Relaxed structures: Fe2Co3Ni3

Biaxial strain was applied to Fe2Co3Ni3 in the (110) plane. Positive strain is tensile. The atoms and the rest of the lattice relaxed, so that the only stress is the imposed one.

Fe2Co3Ni3 (P4mm), +1.5% biaxial strain in the (110) plane, spin-polarized, relaxed in PBEsol (VASP):
{"group": "Cmm2", "cell": {"a": 4.882, "b": 5.002, "c": 7.059}, "sites": [["Co", "2b", 0, 0.5, 0.0001], ["Co", "4c", 0.25, 0.25, 0.7494], ["Fe", "2a", 0, 0, 0.5038], ["Fe", "2a", 0, 0, 0.998], ["Ni", "2b", 0, 0.5, 0.5001], ["Ni", "4c", 0.25, 0.25, 0.2496]]}

Fe2Co3Ni3 (P4mm), +3% biaxial strain in the (110) plane, spin-polarized, relaxed in PBEsol (VASP):
{"group": "Cmm2", "cell": {"a": 4.841, "b": 5.076, "c": 7.164}, "sites": [["Co", "2b", 0, 0.5, 0.0007], ["Co", "4c", 0.25, 0.25, 0.7493], ["Fe", "2a", 0, 0, 0.5036], ["Fe", "2a", 0, 0, 0.9981], ["Ni", "2b", 0, 0.5, 0.4999], ["Ni", "4c", 0.25, 0.25, 0.2495]]}

Fe2Co3Ni3 (P4mm), +4.5% biaxial strain in the (110) plane, spin-polarized, relaxed in PBEsol (VASP):
{"group": "Cmm2", "cell": {"a": 4.803, "b": 5.15, "c": 7.268}, "sites": [["Co", "2b", 0, 0.5, 0.0016], ["Co", "4c", 0.25, 0.25, 0.7491], ["Fe", "2a", 0, 0, 0.5031], ["Fe", "2a", 0, 0, 0.9983], ["Ni", "2b", 0, 0.5, 0.4996], ["Ni", "4c", 0.25, 0.25, 0.2495]]}

Fe2Co3Ni3 (P4mm), +4.5% biaxial strain in the (110) plane, other dimensions held, spin-polarized, relaxed in PBEsol (VASP):
{"group": "Cmm2", "cell": {"a": 4.928, "b": 5.15, "c": 7.268}, "sites": [["Co", "2b", 0, 0.5, 0.0003], ["Co", "4c", 0.25, 0.25, 0.7494], ["Fe", "2a", 0, 0, 0.5041], ["Fe", "2a", 0, 0, 0.9981], ["Ni", "2b", 0, 0.5, 0.5001], ["Ni", "4c", 0.25, 0.25, 0.2493]]}
